Relaxed structures: Ba2SnO4

A uniaxial stress strained Ba2SnO4 along [001]. Positive strain is tensile. The atoms and the rest of the lattice relaxed, so that the only stress is the imposed one.

Ba2SnO4 (I4/mmm), relaxed in optB88-vdW (CP2K):
{"group": "I4/mmm", "cell": {"a": 4.228, "c": 13.502}, "sites": [["Ba", "4e", 0, 0, 0.354], ["O", "4c", 0, 0.5, 0], ["O", "4e", 0, 0, 0.156], ["Sn", "2a", 0, 0, 0]]}

Ba2SnO4 (I4/mmm), -0.8% uniaxial strain along [001], relaxed in PBEsol (VASP):
{"group": "I4/mmm", "cell": {"a": 4.163, "c": 13.057}, "sites": [["Ba", "4e", 0, 0, 0.3542], ["O", "4c", 0, 0.5, 0], ["O", "4e", 0, 0, 0.1579], ["Sn", "2a", 0, 0, 0]]}

Ba2SnO4 (I4/mmm), -0.8% uniaxial strain along [001], relaxed in optB88-vdW (CP2K):
{"group": "I4/mmm", "cell": {"a": 4.238, "c": 13.394}, "sites": [["Ba", "4e", 0, 0, 0.3541], ["O", "4c", 0, 0.5, 0], ["O", "4e", 0, 0, 0.1565], ["Sn", "2a", 0, 0, 0]]}

Ba2SnO4 (I4/mmm), +0.8% uniaxial strain along [001], relaxed in PBEsol (VASP):
{"group": "I4/mmm", "cell": {"a": 4.144, "c": 13.267}, "sites": [["Ba", "4e", 0, 0, 0.3539], ["O", "4c", 0, 0.5, 0], ["O", "4e", 0, 0, 0.1569], ["Sn", "2a", 0, 0, 0]]}

Ba2SnO4 (I4/mmm), +0.8% uniaxial strain along [001], relaxed in optB88-vdW (CP2K):
{"group": "I4/mmm", "cell": {"a": 4.219, "c": 13.61}, "sites": [["Ba", "4e", 0, 0, 0.354], ["O", "4c", 0, 0.5, 0], ["O", "4e", 0, 0, 0.1555], ["Sn", "2a", 0, 0, 0]]}

Ba2SnO4 (I4/mmm), +1.6% uniaxial strain along [001], relaxed in PBEsol (VASP):
{"group": "I4/mmm", "cell": {"a": 4.135, "c": 13.373}, "sites": [["Ba", "4e", 0, 0, 0.3538], ["O", "4c", 0, 0.5, 0], ["O", "4e", 0, 0, 0.1563], ["Sn", "2a", 0, 0, 0]]}

Ba2SnO4 (I4/mmm), +1.6% uniaxial strain along [001], relaxed in optB88-vdW (CP2K):
{"group": "I4/mmm", "cell": {"a": 4.21, "c": 13.718}, "sites": [["Ba", "4e", 0, 0, 0.354], ["O", "4c", 0, 0.5, 0], ["O", "4e", 0, 0, 0.1549], ["Sn", "2a", 0, 0, 0]]}

Ba2SnO4 (I4/mmm), +1.6% uniaxial strain along [001], other dimensions held, relaxed in PBEsol (VASP):
{"group": "I4/mmm", "cell": {"a": 4.153, "c": 13.373}, "sites": [["Ba", "4e", 0, 0, 0.3541], ["O", "4c", 0, 0.5, 0], ["O", "4e", 0, 0, 0.1561], ["Sn", "2a", 0, 0, 0]]}

Ba2SnO4 (I4/mmm), +1.6% uniaxial strain along [001], other dimensions held, relaxed in optB88-vdW (CP2K):
{"group": "I4/mmm", "cell": {"a": 4.228, "c": 13.718}, "sites": [["Ba", "4e", 0, 0, 0.3542], ["O", "4c", 0, 0.5, 0], ["O", "4e", 0, 0, 0.1548], ["Sn", "2a", 0, 0, 0]]}
